Relaxed structures: CsLaTe2

Films of CsLaTe2 with (11-20) faces were cut to different thicknesses. Each has the bulk's composition, and bare surfaces. Indices refer to the conventional cell of the ordered crystal (R3m). The in-plane lattice was held at the bulk's, and all atoms relaxed.

CsLaTe2 (R3m), relaxed in HSE06:
{"group": "R3m", "cell": {"a": 4.736, "c": 27.053}, "sites": [["Cs", "3a", 0, 0, 0], ["La", "3a", 0, 0, 0.1688], ["Te", "3a", 0, 0, 0.5674], ["Te", "3a", 0, 0, 0.7701]]}

The (11-20) surface of CsLaTe2 (R3m), 4.7 Å film, relaxed in HSE06:
8
Lattice="9.4272 0.0089 0 -2.3853 7.846 0 0 0 15.3339" pbc="T T F"
Cs 8.492 2.939 6.253
Te 2.505 0.642 6.363
Te 5.051 5.227 6.363
La 2.586 6.857 7.365
La 3.778 2.934 7.968
Te 6.244 1.304 8.971
Te 1.313 4.565 8.971
Cs 7.299 6.862 9.081

The (11-20) surface of CsLaTe2 (R3m), 4.7 Å film, relaxed in PBEsol:
8
Lattice="9.2643 -0.0005 0 -2.3518 7.7359 0 0 0 15.3339" pbc="T T F"
Cs 8.342 2.888 6.278
Te 2.414 0.688 6.41
Te 5.007 5.09 6.41
La 2.534 6.757 7.261
La 3.71 2.889 8.073
Te 6.183 1.222 8.923
Te 1.238 4.556 8.924
Cs 7.166 6.756 9.056

The (11-20) surface of CsLaTe2 (R3m), 4.7 Å film, relaxed in r2SCAN:
8
Lattice="9.4417 0.0061 0 -2.3913 7.8658 0 0 0 15.3339" pbc="T T F"
Cs 8.504 2.944 6.233
Te 2.496 0.658 6.372
Te 5.071 5.223 6.373
La 2.588 6.873 7.336
La 3.783 2.94 7.998
Te 6.267 1.29 8.961
Te 1.3 4.591 8.961
Cs 7.309 6.877 9.101

The (11-20) surface of CsLaTe2 (R3m), 7.0 Å film, relaxed in HSE06:
12
Lattice="9.4272 0.0089 0 -2.3853 7.846 0 0 0 17.6678" pbc="T T F"
Cs -1.166 4.247 6.073
Te 4.68 5.455 6.426
Te 0.672 7.458 6.448
La 3.834 2.548 6.818
Te 6.11 1.799 8.834
Te 1.564 3.384 8.834
La 2.691 6.492 8.834
Cs 7.065 7.655 8.834
La 3.834 2.548 10.85
Te 4.68 5.455 11.242
Te 0.672 7.458 11.22
Cs -1.166 4.247 11.595

The (11-20) surface of CsLaTe2 (R3m), 7.0 Å film, relaxed in PBEsol:
12
Lattice="9.2643 -0.0005 0 -2.3518 7.7359 0 0 0 17.6678" pbc="T T F"
Cs -1.152 4.143 6.186
Te 4.611 5.405 6.477
Te 0.636 7.332 6.5
La 3.764 2.514 6.813
Te 6.017 1.802 8.834
Te 1.529 3.327 8.834
La 2.645 6.407 8.834
Cs 6.924 7.547 8.834
La 3.764 2.514 10.855
Te 4.611 5.405 11.191
Te 0.636 7.332 11.168
Cs -1.152 4.143 11.482

The (11-20) surface of CsLaTe2 (R3m), 7.0 Å film, relaxed in r2SCAN:
12
Lattice="9.4417 0.0061 0 -2.3913 7.8658 0 0 0 17.6678" pbc="T T F"
Cs -1.162 4.225 6.104
Te 4.689 5.479 6.432
Te 0.662 7.483 6.452
La 3.841 2.561 6.803
Te 6.129 1.814 8.834
Te 1.563 3.393 8.834
La 2.689 6.514 8.834
Cs 7.063 7.663 8.834
La 3.841 2.561 10.864
Te 4.689 5.479 11.236
Te 0.662 7.483 11.216
Cs -1.162 4.225 11.564

The (11-20) surface of CsLaTe2 (R3m), 9.3 Å film, relaxed in HSE06:
16
Lattice="9.4272 0.0089 0 -2.3853 7.846 0 0 0 20.0017" pbc="T T F"
Cs -1.109 4.181 6.14
Te 0.649 7.521 6.313
Te 4.717 5.443 6.354
La 3.852 2.567 7.018
La 2.662 6.497 8.539
Cs 7.008 7.787 8.54
Te 6.036 1.748 8.99
Te 1.64 3.422 8.97
Te 4.844 5.671 11.012
Te 0.448 7.345 11.032
La 3.854 2.574 11.463
Cs 8.201 3.864 11.462
La 2.66 6.49 12.983
Te 5.91 1.52 13.648
Te 1.842 3.598 13.688
Cs 0.083 0.258 13.862

The (11-20) surface of CsLaTe2 (R3m), 9.3 Å film, relaxed in PBEsol:
16
Lattice="9.2643 -0.0005 0 -2.3518 7.7359 0 0 0 20.0017" pbc="T T F"
Cs -1.109 4.071 6.291
Te 4.657 5.4 6.443
Te 0.605 7.375 6.401
La 3.774 2.53 6.986
La 2.615 6.414 8.604
Cs 6.878 7.676 8.593
Te 5.94 1.759 8.969
Te 1.617 3.355 8.981
Te 4.764 5.627 11.033
Te 0.441 7.223 11.021
La 3.791 2.546 11.398
Cs 8.054 3.808 11.409
La 2.598 6.398 13.016
Te 5.833 1.532 13.559
Te 1.781 3.508 13.601
Cs 0.067 0.203 13.71

The (11-20) surface of CsLaTe2 (R3m), 9.3 Å film, relaxed in r2SCAN:
16
Lattice="9.4417 0.0061 0 -2.3913 7.8658 0 0 0 20.0017" pbc="T T F"
Cs -1.116 4.155 6.178
Te 0.64 7.529 6.324
Te 4.729 5.473 6.364
La 3.854 2.577 6.974
La 2.665 6.522 8.553
Cs 7.016 7.8 8.557
Te 6.048 1.77 8.96
Te 1.649 3.428 8.956
Te 4.852 5.703 11.041
Te 0.453 7.361 11.045
La 3.861 2.589 11.449
Cs 8.212 3.867 11.445
La 2.658 6.51 13.028
Te 5.924 1.54 13.638
Te 1.836 3.596 13.678
Cs 0.079 0.223 13.823

The (11-20) surface of CsLaTe2 (R3m), 11.7 Å film, relaxed in HSE06:
20
Lattice="9.4272 0.0089 0 -2.3853 7.846 0 0 0 22.3356" pbc="T T F"
Cs -1.103 4.224 6.006
Te 4.742 5.47 6.406
Te 0.659 7.494 6.357
La 3.868 2.566 6.875
La 2.666 6.5 8.68
Cs 7.049 7.733 8.659
Te 1.63 3.387 8.836
Te 6.041 1.777 8.895
La 3.812 2.579 11.168
Cs 8.149 4.032 11.168
Te 4.67 5.699 11.168
Te 0.619 7.306 11.168
Te 6.041 1.777 13.441
Te 1.63 3.387 13.499
La 2.666 6.5 13.655
Cs 7.049 7.733 13.677
La 3.868 2.566 15.46
Te 4.742 5.47 15.93
Te 0.659 7.494 15.979
Cs -1.103 4.224 16.33

The (11-20) surface of CsLaTe2 (R3m), 11.7 Å film, relaxed in PBEsol:
20
Lattice="9.2643 -0.0005 0 -2.3518 7.7359 0 0 0 22.3356" pbc="T T F"
Cs -1.103 4.104 6.184
Te 4.669 5.416 6.497
Te 0.611 7.36 6.452
La 3.789 2.528 6.887
La 2.617 6.413 8.727
Cs 6.915 7.622 8.725
Te 5.953 1.772 8.906
Te 1.598 3.33 8.877
La 3.761 2.549 11.168
Cs 8.015 3.971 11.168
Te 4.608 5.633 11.168
Te 0.595 7.206 11.168
Te 5.953 1.772 13.43
Te 1.598 3.33 13.459
La 2.617 6.413 13.609
Cs 6.915 7.622 13.611
La 3.789 2.528 15.448
Te 4.669 5.416 15.838
Te 0.611 7.36 15.884
Cs -1.103 4.104 16.152

The (11-20) surface of CsLaTe2 (R3m), 11.7 Å film, relaxed in r2SCAN:
20
Lattice="9.4417 0.0061 0 -2.3913 7.8658 0 0 0 22.3356" pbc="T T F"
Cs -1.109 4.188 6.053
Te 4.75 5.492 6.408
Te 0.642 7.508 6.362
La 3.868 2.575 6.843
La 2.669 6.522 8.675
Cs 7.053 7.747 8.677
Te 1.636 3.396 8.834
Te 6.059 1.794 8.871
La 3.829 2.592 11.168
Cs 8.165 4.047 11.168
Te 4.679 5.718 11.168
Te 0.621 7.339 11.168
Te 6.059 1.794 13.465
Te 1.636 3.396 13.502
La 2.669 6.522 13.661
Cs 7.053 7.747 13.658
La 3.868 2.575 15.493
Te 4.75 5.492 15.928
Te 0.642 7.508 15.973
Cs -1.109 4.188 16.282
